Tetragonal HfTaMoRu from first principles

HfTaMoRu was modelled from TiTaMoRu (P4mm) by replacing Ti by Hf.

Method
We optimised the atoms and lattice with plane-wave r2SCAN in our DFT code, keeping the symmetry. For comparison we relaxed it with PBEsol (our DFT code).

Computing times, on virtual CPUs of a shared Intel Xeon server
Method | k-points | One run
r2SCAN (our DFT code) | 12×12×6 | 92 s on 1 CPU
PBEsol (our DFT code) | 12×12×6 | 58 s on 1 CPU
TPSS (Quantum ESPRESSO) | 12×12×6 | not given
MS0 (VASP) | 12×12×6 | not given
HSE06 (our DFT code) | 10×10×5 | 85 s on 4 CPUs
One run is the wall time to compute the 4-atom cell from scratch, at fixed geometry with those k-points, plus any analysis of its bands, orbitals and charges, which differs between methods.

The plasma energy is the unscreened one, from the bands' slopes on the Fermi surface, which was sampled on a fine grid of its own, and not on the k-mesh. It is not the plasmon's energy, which is shifted by transitions between bands. Among metals that have been measured, Drude fits to optical data mostly come within 10% of such values for simple and noble metals. They are up to about 40% lower for transition metals and their compounds, and lower still for strongly correlated ones. The mean over directions is a root mean square. Spin-orbit coupling can matter with Hf and Ta: in tests on metals with 5d elements, it lowered the plasma energy by 5% typically and 17% at most. The resistivity is only the part that phonons cause in a perfect, ordered crystal, by the Boltzmann equation with harmonic phonons and no thermal expansion. In tests, half of 74 compounds measured 1.1 to 2 times r2SCAN's value, or 1.2 to 2.1 times PBEsol's, in part from their defects. A quarter measured more, carbides often several times as much, and a few about a third less than was computed. Spin-orbit coupling is left out, and can matter with Hf or Ta: in tests with Ta, W, Re, Ir and Pt, leaving it out put the resistivity 4 to 36% low. The mean over directions is the inverse of the mean conductivity, and is near a polycrystal's value.

Structure
The crystal is tetragonal (P4mm). Its primitive cell in extended XYZ format, in Å:
4
Lattice="3.213 0 0 0 3.213 0 0 0 6.5124" pbc="T T T"
Hf 0 0 0.014
Mo 1.606 1.606 4.823
Ru 1.606 1.606 1.679
Ta 0 0 3.258

Stability
At 0 K, r2SCAN finds no imaginary vibration in a supercell of 128 atoms.

Properties
Property | r2SCAN | PBEsol
Formation energy (eV/atom) | −0.408 | −0.362
Volume per atom (Å³) | 16.81 | 16.47
Resistivity from phonons at 300 K (mean over directions), in μΩ cm | 16.0 | 14.7
Drude plasma energy (mean over directions), in eV | 5.62 | 5.64

It has no band gap in r2SCAN. It has none in HSE06 either.

Experiment
A sample of this composition has been made, with a cell that fits Pm-3m (Frey et al., 2024).